Computed properties of BaRu3O6 (R3m)

BaRu3O6 was built from SrNb3O6 (R3m; itself made from BaNb3O6 by substitution) by replacing Sr by Ba, then replacing Nb by Ru.

How was it computed?
PBEsol: plane-wave DFT, gave the structure

Computing times, on virtual CPUs of a shared Intel Xeon (Granite Rapids) server
Method | k-points | Work | Runs | Total CPU time
PBEsol | 11×11×11 | 5 cells of 10 atoms, relaxed | 52 | 85 min
This crystal was computed as one of a series. A total includes any relaxation, mostly from another method's geometry, and further runs for band edges, spin states, other properties or references, whose cells and meshes can differ.

An atom moved by 0.8 Å as the cell relaxed, so its bonds may not be those that it was built with. The cell's proportions changed by 60% as it relaxed. PBEsol often misses the gap of magnetic compounds like this one. The density of states is a broadened average over interpolated bands, and can be 20% or more from the value at the Fermi level itself. The spins were started parallel, and another order may lie lower. A review of the runs doubts the volume per atom, density of states, spin moment per atom and formation energy from PBEsol, as the cell's symmetry or starting geometry may have kept it from a lower structure.

What does the calculation predict?
Property | PBEsol
Formation energy (eV/atom) | −1.027
Spin moment per atom (μB) | 0.09
Volume per atom (Å³) | 17.06
Density of states at E_F (states/eV per atom) | 0.74

It has no band gap in PBEsol. The machine-learned potential MACE-MPA-0 has no result, as it relaxes the crystal to another structure.

Where are the atoms?
{"space_group": "R3m (No. 160, hexagonal axes)", "abc_angstrom": [11.634, 11.634, 4.367], "angles": [90, 90, 120], "sites": [["O", "18c", 0.1109, 0.4412, 0.2769], ["Ba", "3a", 0, 0, 0.8207], ["Ru", "9b", 0.0064, 0.5032, 0.1079]]}